Relaxed structures: HfSi2

Films of HfSi2 with (001) faces were cut to different thicknesses. Each has the bulk's composition, and bare surfaces. The in-plane lattice was held at the bulk's, and all atoms relaxed.

HfSi2 (Cmcm), relaxed in PBEsol (GPAW):
{"group": "Cmcm", "cell": {"a": 3.659, "b": 14.392, "c": 3.643}, "sites": [["Hf", "4c", 0, 0.1048, 0.75], ["Si", "4c", 0, 0.2502, 0.25], ["Si", "4c", 0, 0.445, 0.75]]}

The (001) surface of HfSi2 (Cmcm), 3.6 Å film, relaxed in PBEsol (GPAW):
6
Lattice="3.6592 0 0 -1.8296 7.196 0 0 0 14.8213" pbc="T T F"
Si 1.83 0.56 6.351
Hf 1.83 5.771 6.646
Si 0 3.703 6.655
Hf 0 1.425 8.175
Si 1.83 3.493 8.166
Si 0 6.636 8.47

The (001) surface of HfSi2 (Cmcm), 5.5 Å film, relaxed in PBEsol (GPAW):
9
Lattice="3.6592 0 0 -1.8296 7.196 0 0 0 16.6425" pbc="T T F"
Si 1.83 0.616 6.403
Hf 1.83 5.768 6.524
Si 0 3.684 6.592
Hf 0 1.48 8.321
Si 1.83 3.646 8.321
Si 0 6.41 8.321
Si 0 3.684 10.051
Hf 1.83 5.768 10.118
Si 1.83 0.616 10.24

The (001) surface of HfSi2 (Cmcm), 7.3 Å film, relaxed in PBEsol (GPAW):
12
Lattice="3.6592 0 0 -1.8296 7.196 0 0 0 18.4638" pbc="T T F"
Si 1.83 0.543 6.382
Si 0 3.643 6.59
Hf 1.83 5.733 6.576
Hf 0 1.454 8.243
Si 1.83 3.617 8.269
Si 0 6.387 8.354
Si 1.83 0.809 10.11
Si 0 3.579 10.195
Hf 1.83 5.742 10.221
Hf 0 1.463 11.888
Si 1.83 3.553 11.874
Si 0 6.653 12.082

The (001) surface of HfSi2 (Cmcm), 9.1 Å film, relaxed in PBEsol (GPAW):
15
Lattice="3.6592 0 0 -1.8296 7.196 0 0 0 20.2851" pbc="T T F"
Si 1.83 0.588 6.367
Si 0 3.66 6.568
Hf 1.83 5.744 6.572
Hf 0 1.485 8.262
Si 1.83 3.627 8.275
Si 0 6.446 8.33
Si 1.83 0.837 10.143
Si 0 3.602 10.143
Hf 1.83 5.717 10.143
Hf 0 1.485 12.023
Si 1.83 3.627 12.01
Si 0 6.446 11.955
Si 0 3.66 13.718
Hf 1.83 5.744 13.713
Si 1.83 0.588 13.918
